Hg7SSe6 (Imm2)

Hg7SSe6 was derived from Zn7SSe6 (Imm2; itself made from ZnSe by substitution) by replacing Zn by Hg.

Structure relaxed by PBEsol in the program VASP. Also run on that structure: the hybrid PBE0 (VASP). Relaxed separately: the machine-learned potential MACE-MPA-0.

Computing times, on virtual CPUs of a shared server
Method | k-points | One run
PBEsol (VASP) | 5×5×5 | 4 min on 2 CPUs
PBE0 (VASP) | 3×3×3 | 8.1 min on 16 CPUs
MACE-MPA-0 | n/a | under 1 s on 1 CPU
One run is the wall time to compute the 14-atom cell from scratch, at fixed geometry with those k-points, plus any analysis of its bands, orbitals and charges, which differs between methods.

Spin-orbit coupling is left out of the properties listed below, though the crystal holds Hg. The formation energy's elemental references include the S8 molecule.

data_Hg7SSe6
_symmetry_space_group_name_H-M 'Imm2'
_symmetry_Int_Tables_number 44
_cell_length_a 4.325
_cell_length_b 30.252
_cell_length_c 6.098
_cell_angle_alpha 90
_cell_angle_beta 90
_cell_angle_gamma 90
loop_
_atom_site_label
_atom_site_fract_x
_atom_site_fract_y
_atom_site_fract_z
S1 0 0.5 0.251
Hg1 0 0 0.9803
Hg2 0 0.4319 0.0019
Hg3 0 0.1426 0.0043
Hg4 0 0.2872 0.0038
Se1 0 0.0696 0.2484
Se2 0 0.3593 0.2503
Se3 0 0.2146 0.2506

Band gap (eV): PBEsol gives 0.00, PBE0 gives 0.23
Formation energy (eV/atom): PBEsol gives −0.193, MACE-MPA-0 gives −0.204
Volume per atom (Å³): PBEsol gives 28.49, MACE-MPA-0 gives 30.50
Bulk modulus (GPa): MACE-MPA-0 gives 40
Highest TO phonon at Γ (cm⁻¹): MACE-MPA-0 gives 221

It has no band gap in PBEsol. The force field Stillinger-Weber disagrees on the highest TO phonon at Γ, giving 333 cm⁻¹. mBJ in the program VASP has no result, as it failed a test of convergence.

At 0 K, local-orbital PBE+D3(BJ) in the program SIESTA finds a vibration that is very soft or unstable.